Relaxed structures: Pb2ZrTiO6

The amount of Bi in Pb2ZrTiO6 was varied, by putting it in place of one Pb atom in cells of 40 and 20 atoms. In each cell the atoms and the lattice relaxed.

Bi substituting for Pb in Pb2ZrTiO6 (Pmm2), 12.5% Bi, spin-polarized, relaxed in PBE (VASP) (doubtful: the cell's symmetry or starting geometry may have kept it from a lower structure):
40
Lattice="0 0.0116 -8.7915 0 -8.031 -4.3855 -8.1041 0.0058 -4.3958" pbc="T T T"
O -2.051 -8.001 -13.247
O -6.058 -3.98 -13.106
Pb -4.038 -6.089 -12.576
O -4.05 -3.971 -11.065
O -6.077 -1.92 -11.067
O -6.08 -6.094 -11.043
O -2.001 -6.09 -11.039
Zr -6.089 -3.996 -10.656
Zr -2.038 -4.039 -10.672
Ti -5.994 -7.996 -10.614
Ti -6.113 -0.006 -10.613
O -6.053 -8.007 -8.851
O -6.144 -0.014 -8.846
O -6.075 -3.998 -8.694
O -2.046 -3.986 -8.71
Pb -4.066 -6.094 -8.18
Pb 0 -6.121 -8.187
Pb -4.017 -1.967 -8.202
Pb 0 -1.969 -8.194
O -4.054 -3.977 -6.669
O 0 -4.007 -6.688
O -6.155 -1.908 -6.7
O -2.027 -1.926 -6.672
O -6.103 -6.096 -6.643
O -2.024 -6.099 -6.647
O -4.051 0.002 -6.601
O 0 0.005 -6.648
Zr -6.066 -4.045 -6.277
Zr -2.016 -4.002 -6.26
Ti -2.11 -8.002 -6.218
Ti -1.991 -0.012 -6.218
O -1.96 -0.019 -4.45
O -2.029 -4.004 -4.298
Pb 0 -6.149 -3.811
Pb -4.087 -1.973 -3.806
Bi 0 -1.884 -3.56
O 0 -3.878 -2.314
O -1.949 -1.913 -2.305
O 0 -0.038 -2.279
O -4.053 -0.004 -2.206

Bi substituting for Pb in Pb2ZrTiO6 (Pmm2), 25% Bi, spin-polarized, relaxed in PBE (VASP):
20
Lattice="-4.0562 0.0195 -4.2103 4.0562 0.0195 -4.2103 0 -8.2182 0.0355" pbc="T T T"
Pb 0 -6.353 -7.921
Bi 0 -1.889 -7.685
O 0 -3.989 -6.665
O 0 -8.165 -6.387
O -1.827 -1.949 -6.376
O 1.827 -1.949 -6.376
Zr -2.031 -4.129 -6.062
Zr 2.031 -4.129 -6.062
Ti -2.094 0.029 -5.999
Ti 2.094 0.029 -5.999
O -2.011 -8.162 -4.155
O 2.011 -8.162 -4.155
O -1.664 -4.064 -4.087
O 1.664 -4.064 -4.087
Pb 0 -6.407 -3.762
Pb 0 -2.173 -3.724
O -2.007 -6.195 -2.095
O 2.007 -6.195 -2.095
O 0 -0.028 -2.032
O 0 -3.785 -1.766
